IrGa2 (P-62m)

The starting structure is a calculated one from the Alexandria database (agm002338076).

How was it computed?
Structure relaxed by PBEsol in our DFT code. Relaxed separately: the hybrid HSE06 (our DFT code).

Computing times, on virtual CPUs of a shared AMD EPYC server
Method | k-points | One run
PBEsol (our DFT code) | 5×5×11 | 29 s on 1 CPU
r2SCAN (GPAW) | 5×5×11 | not given
HSE06 (our DFT code) | 5×5×10 | 60 s on 6 CPUs
One run is the wall time to compute the 9-atom cell from scratch, at fixed geometry with those k-points, plus any analysis of its bands, orbitals and charges, which differs between methods.

PBEsol: This metal's shear constants change too much with the k-mesh or smearing to give. The resistivity is only the part that phonons cause in a perfect, ordered crystal, by the Boltzmann equation with harmonic phonons and no thermal expansion. In tests, half of 74 compounds measured 1.1 to 2 times r2SCAN's value, or 1.2 to 2.1 times PBEsol's, in part from their defects. A quarter measured more, carbides often several times as much, and a few about a third less than was computed. Spin-orbit coupling is left out, and can matter with Ir: in tests with Ta, W, Re, Ir and Pt, leaving it out put the resistivity 4 to 36% low. The mean over directions is the inverse of the mean conductivity, and is near a polycrystal's value. HSE06 tends to make a metal's bands too wide and its moments too large, so a GGA is often nearer to measurement.

Where are the atoms?
data_IrGa2
_symmetry_space_group_name_H-M 'P-62m'
_symmetry_Int_Tables_number 189
_cell_length_a 7.09
_cell_length_b 7.09
_cell_length_c 3.036
_cell_angle_alpha 90
_cell_angle_beta 90
_cell_angle_gamma 120
loop_
_atom_site_label
_atom_site_fract_x
_atom_site_fract_y
_atom_site_fract_z
Ga1 0 0.3759 0
Ga2 0 0.7152 0.5
Ir1 0 0 0
Ir2 0.3333 0.6667 0.5

What is known of its stability?
At 0 K, PBEsol finds no imaginary vibration in a supercell of 144 atoms.

What does the calculation predict?
Formation energy (eV/atom): PBEsol gives −0.377, HSE06 gives −0.497
Volume per atom (Å³): PBEsol gives 14.69, HSE06 gives 14.77
Resistivity from phonons at 300 K (mean over directions), in μΩ cm: PBEsol gives 21.8
Bulk modulus (GPa): PBEsol gives 175

It has no band gap in PBEsol, and the states at the Fermi level are mainly Ir d and Ga p. It has none in HSE06 either.